Relaxed structures: Hf3ZrO8

Biaxial strain was applied to Hf3ZrO8 in the (100) plane. Positive strain is tensile. Indices refer to the conventional cell of the ordered crystal (I-42m). On the tetragonal axes of the simpler crystal in which Zr and Hf aren't told apart, (100) is of the type {110}. The atoms and the rest of the lattice relaxed, so that the only stress is the imposed one.

Hf3ZrO8 (I-42m), -2.4% biaxial strain in the (100) plane, relaxed in PBE (VASP):
{"group": "I222", "cell": {"a": 4.965, "b": 5.136, "c": 10.231}, "sites": [["Hf", "2c", 0, 0, 0.5], ["Hf", "4j", 0, 0.5, 0.2494], ["O", "8k", 0.2486, 0.2496, 0.3514], ["O", "8k", 0.2496, 0.2478, 0.6024], ["Zr", "2a", 0, 0, 0]]}

Hf3ZrO8 (I-42m), -1.2% biaxial strain in the (100) plane, relaxed in PBE (VASP):
{"group": "I222", "cell": {"a": 5.026, "b": 5.112, "c": 10.357}, "sites": [["Hf", "2c", 0, 0, 0.5], ["Hf", "4j", 0, 0.5, 0.2495], ["O", "8k", 0.2489, 0.2497, 0.3491], ["O", "8k", 0.2494, 0.2479, 0.6001], ["Zr", "2a", 0, 0, 0]]}

Hf3ZrO8 (I-42m), +1.2% biaxial strain in the (100) plane, relaxed in PBE (VASP):
{"group": "I222", "cell": {"a": 5.065, "b": 5.148, "c": 10.608}, "sites": [["Hf", "2c", 0, 0, 0.5], ["Hf", "4j", 0, 0.5, 0.2417], ["O", "8k", 0.2405, 0.2634, 0.9052], ["O", "8k", 0.2434, 0.2579, 0.6555], ["Zr", "2a", 0, 0, 0]]}

Hf3ZrO8 (I-42m), +2.4% biaxial strain in the (100) plane, relaxed in PBE (VASP):
{"group": "I222", "cell": {"a": 5.044, "b": 5.209, "c": 10.734}, "sites": [["Hf", "2c", 0, 0, 0.5], ["Hf", "4j", 0, 0.5, 0.2357], ["O", "8k", 0.2333, 0.2715, 0.9085], ["O", "8k", 0.2397, 0.2642, 0.6576], ["Zr", "2a", 0, 0, 0]]}

Hf3ZrO8 (I-42m), +2.4% biaxial strain in the (100) plane, other dimensions held, relaxed in PBE (VASP):
{"group": "I222", "cell": {"a": 5.087, "b": 5.209, "c": 10.734}, "sites": [["Hf", "2c", 0, 0, 0.5], ["Hf", "4j", 0, 0.5, 0.2345], ["O", "8k", 0.2316, 0.2728, 0.9093], ["O", "8k", 0.2384, 0.2646, 0.6582], ["Zr", "2a", 0, 0, 0]]}
